Crystal record: Ti2TaWC4 (P2/m)

Ti2TaWC4 was modelled from Ti2TaVC4 (P2/m) by replacing V by W.

Method
The geometry is from PBEsol (our DFT code, 420 eV cutoff) under symmetry constraints. Values from the machine-learned potential PET-OMat-S follow a separate relaxation.

Computing times, on virtual CPUs of a shared AMD EPYC server
Method | k-points | One run
PBEsol (our DFT code) | 8×12×8 | 58 s on 1 CPU
r2SCAN (our DFT code) | 8×12×8 | 93 s on 1 CPU
MS0 (VASP) | 8×12×8 | not given
HSE06 (our DFT code) | 7×10×7 | 74 s on 4 CPUs
N12-SX (VASP) | 6×10×6 | not given
PET-OMat-S | n/a | under 1 s on 1 CPU
One run is the wall time to compute the 8-atom cell from scratch, at fixed geometry with those k-points, plus any analysis of its bands, orbitals and charges, which differs between methods. N12-SX (VASP) takes its exact exchange from every second k-point along each axis.

The formation energy's elemental references include diamond-cubic C. The resistivity is only the part that phonons cause in a perfect, ordered crystal, by the Boltzmann equation with harmonic phonons and no thermal expansion. In tests, half of 74 compounds measured 1.1 to 2 times r2SCAN's value, or 1.2 to 2.1 times PBEsol's, in part from their defects. A quarter measured more, carbides often several times as much, and a few about a third less than was computed. Spin-orbit coupling is left out, and can matter with Ta or W: in tests with Ta, W, Re, Ir and Pt, leaving it out put the resistivity 4 to 36% low. The mean over directions is the inverse of the mean conductivity, and is near a polycrystal's value.

Structure
The crystal is monoclinic (P2/m). Its primitive cell in POSCAR format:
Ti2TaWC4
1.0
5.3137 0 0.0023
0 3.0647 0
-1.768 0 5.0186
C Ti W Ta
4 2 1 1
Direct
0.2536 0 0.7541
0.7464 0 0.2459
0.2519 0.5 0.2479
0.7481 0.5 0.7521
0 0 0
0.5 0.5 0
0.5 0 0.5
0 0.5 0.5

Properties
Property | PBEsol | PET-OMat-S
Formation energy (eV/atom) | −0.693 | −0.637
Volume per atom (Å³) | 10.22 | 10.52
Resistivity from phonons at 300 K (mean over directions), in μΩ cm | 26.4 | n/a
Bulk modulus (GPa) | 316 | 285

It has no band gap in PBEsol. It has none in HSE06 or N12-SX either.

Stability
At 0 K, PBEsol finds no imaginary vibration in a supercell of 128 atoms.